Relaxed structures: Pb3Sn2S5

In Pb3Sn2S5, one S atom in 15 (next to 6 Pb) was replaced by P, As or Se. All runs used one cell of 30 atoms, in which the atoms and the lattice relaxed.

Pb3Sn2S5 (C2/m), relaxed in r2SCAN:
{"group": "C2/m", "cell": {"a": 7.241, "b": 20.92, "c": 4.175, "beta": 125.16}, "sites": [["Pb", "2a", 0, 0, 0], ["Pb", "4g", 0, 0.3984, 0], ["S", "2d", 0, 0.5, 0.5], ["S", "4h", 0, 0.1025, 0.5], ["S", "4h", 0, 0.2965, 0.5], ["Sn", "4g", 0, 0.2007, 0]]}

Pb3Sn2S5 (C2/m), relaxed in PBEsol:
{"group": "C2/m", "cell": {"a": 7.152, "b": 20.672, "c": 4.12, "beta": 125.15}, "sites": [["Pb", "2a", 0, 0, 0], ["Pb", "4g", 0, 0.3984, 0], ["S", "2d", 0, 0.5, 0.5], ["S", "4h", 0, 0.1027, 0.5], ["S", "4h", 0, 0.2964, 0.5], ["Sn", "4g", 0, 0.2004, 0]]}

Pb3Sn2S5 (C2/m), relaxed in PBE0+SOC:
{"group": "C2/m", "cell": {"a": 7.227, "b": 20.874, "c": 4.17, "beta": 125.22}, "sites": [["Pb", "2a", 0, 0, 0], ["Pb", "4g", 0, 0.3986, 0], ["S", "2d", 0, 0.5, 0.5], ["S", "4h", 0, 0.1026, 0.5], ["S", "4h", 0, 0.2966, 0.5], ["Sn", "4g", 0, 0.2007, 0]]}

P substituting for S (next to 6 Pb) in Pb3Sn2S5 (C2/m), 1 in 15, relaxed in r2SCAN:
{"group": "C2/m", "cell": {"a": 7.233, "b": 20.911, "c": 10.165, "beta": 90.04}, "sites": [["P", "2b", 0, 0.5, 0], ["Pb", "2d", 0, 0.5, 0.5], ["Pb", "4h", 0, 0.1003, 0.5], ["Pb", "4i", 0.1756, 0, 0.1629], ["Pb", "8j", 0.1618, 0.4023, 0.1633], ["S", "4g", 0, 0.1054, 0], ["S", "4g", 0, 0.2953, 0], ["S", "4i", 0.1701, 0, 0.6651], ["S", "8j", 0.1615, 0.2063, 0.6621], ["S", "8j", 0.1704, 0.3985, 0.6695], ["Sn", "4h", 0, 0.2972, 0.5], ["Sn", "8j", 0.1651, 0.2001, 0.1664]]}

P substituting for S (next to 6 Pb) in Pb3Sn2S5 (C2/m), 1 in 15, relaxed in PBEsol:
{"group": "C2/m", "cell": {"a": 7.147, "b": 20.665, "c": 10.037, "beta": 90.23}, "sites": [["P", "2c", 0, 0, 0.5], ["Pb", "2a", 0, 0, 0], ["Pb", "4g", 0, 0.3993, 0], ["Pb", "4i", 0.175, 0.5, 0.6626], ["Pb", "8j", 0.1633, 0.0984, 0.6635], ["S", "4h", 0, 0.2045, 0.5], ["S", "4h", 0, 0.396, 0.5], ["S", "4i", 0.1685, 0.5, 0.1654], ["S", "8j", 0.1639, 0.2946, 0.1641], ["S", "8j", 0.1683, 0.1024, 0.1674], ["Sn", "4g", 0, 0.2011, 0], ["Sn", "8j", 0.1655, 0.2997, 0.6671]]}

As substituting for S (next to 6 Pb) in Pb3Sn2S5 (C2/m), 1 in 15, relaxed in r2SCAN:
{"group": "C2/m", "cell": {"a": 7.243, "b": 20.956, "c": 10.195, "beta": 90.16}, "sites": [["As", "2c", 0, 0, 0.5], ["Pb", "2a", 0, 0, 0], ["Pb", "4g", 0, 0.3993, 0], ["Pb", "4i", 0.1707, 0.5, 0.6661], ["Pb", "8j", 0.1627, 0.0995, 0.667], ["S", "4h", 0, 0.2047, 0.5], ["S", "4h", 0, 0.3928, 0.5], ["S", "4i", 0.1721, 0.5, 0.1652], ["S", "8j", 0.1592, 0.2939, 0.1599], ["S", "8j", 0.1723, 0.1005, 0.1706], ["Sn", "4g", 0, 0.204, 0], ["Sn", "8j", 0.1654, 0.3008, 0.6644]]}

As substituting for S (next to 6 Pb) in Pb3Sn2S5 (C2/m), 1 in 15, relaxed in PBEsol:
{"group": "C2/m", "cell": {"a": 7.161, "b": 20.699, "c": 10.057, "beta": 90.24}, "sites": [["As", "2b", 0, 0.5, 0], ["Pb", "2d", 0, 0.5, 0.5], ["Pb", "4h", 0, 0.1009, 0.5], ["Pb", "4i", 0.1695, 0, 0.1654], ["Pb", "8j", 0.1653, 0.3998, 0.1665], ["S", "4g", 0, 0.1044, 0], ["S", "4g", 0, 0.2953, 0], ["S", "4i", 0.1697, 0, 0.6644], ["S", "8j", 0.1629, 0.2057, 0.6632], ["S", "8j", 0.1688, 0.3976, 0.6671], ["Sn", "4h", 0, 0.2989, 0.5], ["Sn", "8j", 0.1663, 0.2, 0.1667]]}

Se substituting for S (next to 6 Pb) in Pb3Sn2S5 (C2/m), 1 in 15, relaxed in r2SCAN:
{"group": "C2/m", "cell": {"a": 7.256, "b": 20.98, "c": 10.272, "beta": 90.16}, "sites": [["Pb", "2d", 0, 0.5, 0.5], ["Pb", "4h", 0, 0.1017, 0.5], ["Pb", "4i", 0.1601, 0, 0.1711], ["Pb", "8j", 0.1672, 0.3965, 0.1709], ["S", "4g", 0, 0.1062, 0], ["S", "4g", 0, 0.2972, 0], ["S", "4i", 0.1711, 0, 0.666], ["S", "8j", 0.1618, 0.2043, 0.6615], ["S", "8j", 0.1709, 0.3992, 0.6708], ["Se", "2b", 0, 0.5, 0], ["Sn", "4h", 0, 0.2963, 0.5], ["Sn", "8j", 0.1686, 0.1988, 0.1641]]}

Se substituting for S (next to 6 Pb) in Pb3Sn2S5 (C2/m), 1 in 15, relaxed in PBEsol:
{"group": "C2/m", "cell": {"a": 7.169, "b": 20.725, "c": 10.131, "beta": 90.23}, "sites": [["Pb", "2a", 0, 0, 0], ["Pb", "4g", 0, 0.3983, 0], ["Pb", "4i", 0.1596, 0.5, 0.6697], ["Pb", "8j", 0.169, 0.1037, 0.6697], ["S", "4h", 0, 0.2036, 0.5], ["S", "4h", 0, 0.3966, 0.5], ["S", "4i", 0.1693, 0.5, 0.1648], ["S", "8j", 0.1644, 0.2954, 0.1649], ["S", "8j", 0.1678, 0.1024, 0.1673], ["Se", "2c", 0, 0, 0.5], ["Sn", "4g", 0, 0.2005, 0], ["Sn", "8j", 0.1683, 0.3001, 0.6664]]}

Se substituting for S (next to 6 Pb) in Pb3Sn2S5 (C2/m), 1 in 15, relaxed in PBE0+SOC:
{"group": "C2/m", "cell": {"a": 7.247, "b": 20.984, "c": 10.273, "beta": 90.03}, "sites": [["Pb", "2a", 0, 0, 0], ["Pb", "4g", 0, 0.3978, 0], ["Pb", "4i", 0.1613, 0.5, 0.6746], ["Pb", "8j", 0.1651, 0.1025, 0.6722], ["S", "4h", 0, 0.2026, 0.5], ["S", "4h", 0, 0.3901, 0.5], ["S", "4i", 0.1742, 0.5, 0.1685], ["S", "8j", 0.1589, 0.2966, 0.1579], ["S", "8j", 0.1735, 0.0989, 0.1738], ["Se", "2c", 0, 0, 0.5], ["Sn", "4g", 0, 0.2064, 0], ["Sn", "8j", 0.1665, 0.3017, 0.6607]]}
